Relaxed structures: RuNi

Shear strain was applied to RuNi between [001] and [100]. The strain is the decrease of the right angle between them, in hundredths of a radian. Indices refer to the conventional cell of the ordered crystal (P4/mmm). On the cubic axes of the simpler crystal in which Ni and Ru aren't told apart, [001] is of the type <100> and [100] is of the type <110>. Only the atoms relaxed in the strained cells.

RuNi (P4/mmm), relaxed in r2SCAN+rVV10 (VASP):
{"group": "P4/mmm", "cell": {"a": 2.568, "c": 3.634}, "sites": [["Ni", "1d", 0.5, 0.5, 0.5], ["Ru", "1a", 0, 0, 0]]}

RuNi (P4/mmm), +1.5% shear strain between [001] and [100], relaxed in r2SCAN (VASP):
{"group": "P2/m", "cell": {"a": 2.577, "b": 2.577, "c": 3.638, "beta": 90.86}, "sites": [["Ni", "1h", 0.5, 0.5, 0.5], ["Ru", "1a", 0, 0, 0]]}

RuNi (P4/mmm), +1.5% shear strain between [001] and [100], relaxed in PBEsol (VASP):
{"group": "P2/m", "cell": {"a": 2.564, "b": 2.564, "c": 3.622, "beta": 90.86}, "sites": [["Ni", "1h", 0.5, 0.5, 0.5], ["Ru", "1a", 0, 0, 0]]}

RuNi (P4/mmm), +1.5% shear strain between [001] and [100], relaxed in WC (GPAW):
{"group": "P2/m", "cell": {"a": 2.572, "b": 2.572, "c": 3.632, "beta": 90.86}, "sites": [["Ni", "1h", 0.5, 0.5, 0.5], ["Ru", "1a", 0, 0, 0]]}

RuNi (P4/mmm), +1.5% shear strain between [001] and [100], relaxed in r2SCAN+rVV10 (VASP):
{"group": "P2/m", "cell": {"a": 2.568, "b": 2.568, "c": 3.634, "beta": 90.86}, "sites": [["Ni", "1h", 0.5, 0.5, 0.5], ["Ru", "1a", 0, 0, 0]]}

RuNi (P4/mmm), +1.5% shear strain between [001] and [100], relaxed in LDA (SIESTA):
{"group": "P2/m", "cell": {"a": 2.549, "b": 2.549, "c": 3.582, "beta": 90.86}, "sites": [["Ni", "1h", 0.5, 0.5, 0.5], ["Ru", "1a", 0, 0, 0]]}

RuNi (P4/mmm), +3% shear strain between [001] and [100], relaxed in r2SCAN (VASP):
{"group": "P2/m", "cell": {"a": 2.578, "b": 2.577, "c": 3.639, "beta": 91.72}, "sites": [["Ni", "1h", 0.5, 0.5, 0.5], ["Ru", "1a", 0, 0, 0]]}

RuNi (P4/mmm), +3% shear strain between [001] and [100], relaxed in PBEsol (VASP):
{"group": "P2/m", "cell": {"a": 2.565, "b": 2.564, "c": 3.623, "beta": 91.72}, "sites": [["Ni", "1h", 0.5, 0.5, 0.5], ["Ru", "1a", 0, 0, 0]]}

RuNi (P4/mmm), +3% shear strain between [001] and [100], relaxed in WC (GPAW):
{"group": "P2/m", "cell": {"a": 2.572, "b": 2.572, "c": 3.632, "beta": 91.72}, "sites": [["Ni", "1h", 0.5, 0.5, 0.5], ["Ru", "1a", 0, 0, 0]]}

RuNi (P4/mmm), +3% shear strain between [001] and [100], relaxed in r2SCAN+rVV10 (VASP):
{"group": "P2/m", "cell": {"a": 2.568, "b": 2.568, "c": 3.634, "beta": 91.72}, "sites": [["Ni", "1h", 0.5, 0.5, 0.5], ["Ru", "1a", 0, 0, 0]]}

RuNi (P4/mmm), +3% shear strain between [001] and [100], relaxed in LDA (SIESTA):
{"group": "P2/m", "cell": {"a": 2.55, "b": 2.549, "c": 3.582, "beta": 91.72}, "sites": [["Ni", "1h", 0.5, 0.5, 0.5], ["Ru", "1a", 0, 0, 0]]}

RuNi (P4/mmm), +4.5% shear strain between [001] and [100], relaxed in r2SCAN (VASP):
{"group": "P2/m", "cell": {"a": 2.578, "b": 2.577, "c": 3.639, "beta": 92.58}, "sites": [["Ni", "1h", 0.5, 0.5, 0.5], ["Ru", "1a", 0, 0, 0]]}

RuNi (P4/mmm), +4.5% shear strain between [001] and [100], relaxed in PBEsol (VASP):
{"group": "P2/m", "cell": {"a": 2.565, "b": 2.564, "c": 3.623, "beta": 92.58}, "sites": [["Ni", "1h", 0.5, 0.5, 0.5], ["Ru", "1a", 0, 0, 0]]}

RuNi (P4/mmm), +4.5% shear strain between [001] and [100], relaxed in WC (GPAW):
{"group": "P2/m", "cell": {"a": 2.572, "b": 2.572, "c": 3.633, "beta": 92.58}, "sites": [["Ni", "1h", 0.5, 0.5, 0.5], ["Ru", "1a", 0, 0, 0]]}

RuNi (P4/mmm), +4.5% shear strain between [001] and [100], relaxed in r2SCAN+rVV10 (VASP):
{"group": "P2/m", "cell": {"a": 2.569, "b": 2.568, "c": 3.635, "beta": 92.58}, "sites": [["Ni", "1h", 0.5, 0.5, 0.5], ["Ru", "1a", 0, 0, 0]]}

RuNi (P4/mmm), +4.5% shear strain between [001] and [100], relaxed in LDA (SIESTA):
{"group": "P2/m", "cell": {"a": 2.55, "b": 2.549, "c": 3.583, "beta": 92.58}, "sites": [["Ni", "1h", 0.5, 0.5, 0.5], ["Ru", "1a", 0, 0, 0]]}
